Relaxed structures: Sr2InAl7

The amount of Ba in Sr2InAl7 was varied, by putting it in place of one Sr atom in cells of 30 and 20 atoms. In each cell the atoms and the lattice relaxed.

Sr2InAl7 (C222), relaxed in PBEsol (VASP):
{"group": "C222", "cell": {"a": 6.303, "b": 11.227, "c": 6.378}, "sites": [["Al", "2a", 0, 0, 0], ["Al", "2c", 0, 0.5, 0.5], ["Al", "2d", 0, 0, 0.5], ["Al", "8l", 0.2431, 0.1353, 0.2571], ["In", "2b", 0, 0.5, 0], ["Sr", "4k", 0.25, 0.25, 0.7512]]}

Ba substituting for Sr in Sr2InAl7 (C222), 16.7% Ba, relaxed in r2SCAN (VASP):
30
Lattice="6.4417 0.0002 -6.4254 -3.1892 -5.6349 -6.3935 -3.1927 5.6412 -6.3973" pbc="T T T"
Al 0.043 0.015 -16.015
Al 1.611 -1.503 -14.46
Al -1.54 1.515 -14.455
Ba 1.649 2.825 -14.412
In -3.167 0.007 -12.8
Al 0.03 -0.004 -12.801
Sr 1.641 -2.814 -11.221
Al -1.526 -1.511 -11.152
Al -4.826 1.513 -11.172
Al 1.599 1.511 -11.153
Sr -1.57 2.823 -11.213
Al 1.682 4.132 -11.151
Al -3.173 -0.005 -9.608
Al 0.035 0.006 -9.597
Al 3.225 -0.009 -9.624
Al -1.53 1.516 -8.056
Al 4.876 1.507 -8.073
Al -1.603 4.129 -8.053
Sr -1.586 -2.816 -7.999
Al 1.58 -1.513 -8.05
Sr 1.633 2.824 -7.998
In -3.177 0.009 -6.389
Al 0.018 0.001 -6.418
In 3.222 0.014 -6.402
Al -3.186 5.633 -6.397
Al -1.542 -1.508 -4.77
Al 1.573 1.519 -4.766
Sr -1.589 2.825 -4.806
Al 0.023 0.008 -3.209
Al 3.216 -0.004 -3.213

Ba substituting for Sr in Sr2InAl7 (C222), 16.7% Ba, relaxed in PBEsol (VASP):
30
Lattice="6.3937 -0.0015 -6.378 -3.1616 -5.613 -6.3441 -3.1672 5.6194 -6.3469" pbc="T T T"
Al 0.046 0.015 -15.89
Al 1.604 -1.507 -14.349
Al -1.524 1.515 -14.342
Ba 1.639 2.812 -14.304
In -3.139 0.008 -12.701
Al 0.035 -0.003 -12.707
Sr 1.631 -2.804 -11.134
Al -1.508 -1.511 -11.069
Al -4.786 1.514 -11.083
Al 1.588 1.512 -11.074
Sr -1.554 2.812 -11.125
Al 1.672 4.108 -11.073
Al 3.204 -0.013 -9.552
Al -3.145 -0.004 -9.533
Al 0.038 0.008 -9.521
Al 0.025 5.612 -9.537
Al 1.573 -1.515 -7.988
Al -1.519 1.516 -7.989
Al 4.839 1.507 -8.01
Al -1.59 4.105 -7.988
Sr -1.569 -2.804 -7.938
Sr 1.62 2.812 -7.939
Al 0.021 -0.002 -6.369
In 3.197 0.013 -6.354
Al -3.161 5.609 -6.351
In -3.151 0.009 -6.337
Sr -1.575 2.814 -4.767
Al -1.526 -1.51 -4.732
Al 1.56 1.518 -4.729
Al 0.022 0.006 -3.181

Ba substituting for Sr in Sr2InAl7 (C222), 25% Ba, relaxed in r2SCAN (VASP):
20
Lattice="6.4403 -0.0187 0 3.2036 5.6106 0 0 0 12.8766" pbc="T T T"
Al 1.541 1.497 1.617
Sr 4.822 2.796 1.598
Al 8.103 4.094 1.617
Al 0 0 3.208
Al 3.22 -0.009 3.17
Al 4.841 1.473 4.779
Ba 1.602 2.805 4.833
Al 4.803 4.119 4.779
Al 0 0 6.455
In 3.22 -0.009 6.496
Al 1.542 1.499 8.129
Sr 4.822 2.796 8.05
Al 8.102 4.093 8.129
Al 0 0 9.707
Al 3.22 -0.009 9.663
Al 4.848 1.501 11.219
Al 4.796 4.091 11.219
Sr 1.602 2.805 11.274
Al 0 0 12.827
In 3.22 -0.009 12.873

Ba substituting for Sr in Sr2InAl7 (C222), 25% Ba, relaxed in PBEsol (VASP):
20
Lattice="6.3738 -0.0061 0 3.1815 5.6098 0 0 0 12.7417" pbc="T T T"
Al 1.541 1.507 1.609
Sr 4.778 2.802 1.581
Al 8.014 4.096 1.609
Al 0 0 3.17
Al 3.187 -0.003 3.158
Al 4.813 1.493 4.732
Al 4.743 4.11 4.732
Ba 1.591 2.805 4.781
Al 0 0 6.389
In 3.187 -0.003 6.406
Al 1.541 1.509 8.036
Sr 4.778 2.802 7.969
Al 8.014 4.095 8.036
Al 0 0 9.583
Al 3.187 -0.003 9.569
Al 4.817 1.515 11.102
Al 4.738 4.089 11.102
Sr 1.591 2.805 11.155
Al 0 0 12.712
In 3.187 -0.003 12.729
